Orthorhombic CuInPCl from first principles

CuInPCl was built from CuInPI (I212121; itself made from CuInSe2 by substitution) by replacing I by Cl.

The geometry is from PBEsol (VASP, 500 eV cutoff) under symmetry constraints. Single-point runs followed with the hybrid HSE06 (VASP) and SCAN (GPAW). Values from the machine-learned potential PET-MAD-S 1.6 follow a separate relaxation.

Computing times, on virtual CPUs of a shared server
Method | k-points | One run
PBEsol (VASP) | 6×6×6 | not given
SCAN (GPAW) | 6×6×6 | 6.6 min on 8 CPUs
HSE06 (VASP) | 3×3×3 | not given
PET-MAD-S 1.6 | n/a | under 1 s on 1 CPU
One run is the wall time to compute the 8-atom cell from scratch, at fixed geometry with those k-points, plus any analysis of its bands, orbitals and charges, which differs between methods.

The formation energy's elemental references include orthorhombic P. In PBEsol, the valence edge lies off the points of symmetry and was only roughly located, which at times puts the hole mass 10% or more off.

{"space_group": "I212121 (No. 24)", "abc_angstrom": [5.683, 5.947, 10.766], "angles": [90, 90, 90], "sites": [["P", "4a", 0.1953, 0, 0.25], ["Cu", "4c", 0, 0.25, 0.3609], ["In", "4c", 0, 0.25, 0.8378], ["Cl", "4b", 0.25, 0.5182, 0]]}

In has 2 Cl at 2.76 and 2 P at 2.47 Å; Cu has 2 Cl at 2.48 and 2 P at 2.21 Å.

Band gap (eV): PBEsol gives 0.33, HSE06 gives 1.32, SCAN gives 0.59
Formation energy (eV/atom): PBEsol gives −0.270, PET-MAD-S 1.6 gives −0.421
Volume per atom (Å³): PBEsol gives 22.74, PET-MAD-S 1.6 gives 23.22
Bulk modulus (GPa): PET-MAD-S 1.6 gives 41
Harmonic-mean electron mass (m_e): PBEsol gives 0.096
Harmonic-mean hole mass (m_e): PBEsol gives 0.67

In PBEsol the gap is indirect; the valence edge is mainly Cu d and P p. In GPAW, PBEsol gives a harmonic-mean hole mass of 0.92 m_e.

At 0 K, PET-MAD-S 1.6 finds a vibration that is very soft or unstable.